Relaxed structures: TiSe

In TiSe, every Se atom was replaced by B or S. Each began in the structure of TiSe, and the atoms and the lattice relaxed within its symmetry.

TiB (P4/mmm), unstable to distortion according to a learned potential, relaxed in PBEsol (GPAW):
{"group": "P4/mmm", "cell": {"a": 2.545, "c": 3.195}, "sites": [["B", "1d", 0.5, 0.5, 0.5], ["Ti", "1a", 0, 0, 0]]}

TiS (Pnma), held on the lattice of TiSe, relaxed in PBEsol (GPAW):
{"group": "Pnma", "cell": {"a": 6.404, "b": 3.408, "c": 6.174}, "sites": [["S", "4c", 0.2338, 0.25, 0.4133], ["Ti", "4c", 0.0004, 0.25, 0.8001]]}
